Trigonal Ti4FeIr2Ni from first principles

This crystal was modelled from Ti4FeIr2Co (R-3m; itself made from Ti2FeIr by substitution) by replacing Co by Ni.

Method
The geometry is from PBEsol (Quantum ESPRESSO, 45 Ry cutoff) under symmetry constraints. Values from the machine-learned potential MACE-MPA-0 follow a separate relaxation.

Computing times, on virtual CPUs of a shared server
Method | k-points | One run
PBEsol (Quantum ESPRESSO) | 10×10×10 | 6.2 min on 16 CPUs
MACE-MPA-0 | n/a | under 1 s on 1 CPU
One run is the wall time to compute the 8-atom cell from scratch, at fixed geometry with those k-points, plus any analysis of its bands, orbitals and charges, which differs between methods.

The density of states is a broadened average over interpolated bands, and can be 20% or more from the value at the Fermi level itself. The spins were started parallel, and another order may lie lower.

Properties
Property | Method and value
Formation energy (eV/atom) | PBEsol gives −0.646, MACE-MPA-0 gives −0.649
Spin moment per atom (μB) | PBEsol gives 0.03
Volume per atom (Å³) | PBEsol gives 13.79, MACE-MPA-0 gives 14.41
Bulk modulus (GPa) | MACE-MPA-0 gives 178
Density of states at E_F (states/eV per atom) | PBEsol gives 0.82

It has no band gap in PBEsol.

Stability
At 0 K, MACE-MPA-0 finds it unstable, with imaginary vibration in a supercell of 32 atoms (down to 36i cm⁻¹).

Structure
The crystal is trigonal (R-3m). Its primitive cell in JSON:
{"lattice_angstrom": [[-2.137, 3.7013, 0.0], [2.137, 3.7013, 0.0], [2.137, -1.2338, -6.9739]], "species": ["Ti", "Ti", "Ti", "Ti", "Fe", "Ni", "Ir", "Ir"], "fractional": [[0.7485, 0.6257, 0.1228], [0.2515, 0.3743, 0.8772], [0.7521, 0.124, 0.6281], [0.2479, 0.876, 0.3719], [0.0, 0.0, 0.0], [0.0, 0.5, 0.5], [0.5005, 0.2497, 0.2508], [0.4995, 0.7503, 0.7492]]}